Cu6GaBi (P-6m2)

The starting structure is that of Cu3Sn (P6_3/mmc), with Sn replaced by equal parts of Ga and Bi in one ordered arrangement.

The geometry is from PBE (VASP, 500 eV cutoff) under symmetry constraints. Values from the machine-learned potential PET-OMat-S follow a separate relaxation.

Computing times, on virtual CPUs of a shared server
Method | k-points | One run
PBE (VASP) | 8×8×9 | 3.1 min on 1 CPU
LAK (VASP) | 8×8×9 | 5.3 min on 8 CPUs
PET-OMat-S | n/a | under 1 s on 1 CPU
One run is the wall time to compute the 8-atom cell from scratch, at fixed geometry with those k-points, plus any analysis of its bands, orbitals and charges, which differs between methods.

The density of states is a broadened average over interpolated bands, and can be 20% or more from the value at the Fermi level itself. The k-mesh alone can make changes of about 3% in the density of states, so its trend here is hardly resolved.

The crystal is hexagonal (P-6m2). Its primitive cell in extended XYZ format, in Å:
8
Lattice="2.8371 -4.914 0 2.8371 4.914 0 0 0 4.2043" pbc="T T T"
Cu 2.837 -3.288 2.102
Cu 4.081 -2.356 0
Cu 1.593 -2.356 0
Cu 4.266 -0.813 2.102
Cu 1.408 -0.813 2.102
Cu 2.837 -0.201 0
Ga 0 0 0
Bi 2.837 1.638 2.102

Property | Method and value
Formation energy (eV/atom) | PBE gives 0.093, PET-OMat-S gives 0.099
Volume per atom (Å³) | PBE gives 14.65, PET-OMat-S gives 14.46
Bulk modulus (GPa) | PET-OMat-S gives 99
Density of states at E_F (states/eV per atom) | PBE gives 0.31

It has no band gap in PBE.

At 0 K, PET-OMat-S finds a vibration that is very soft or unstable. In PBE it is unstable against its elements.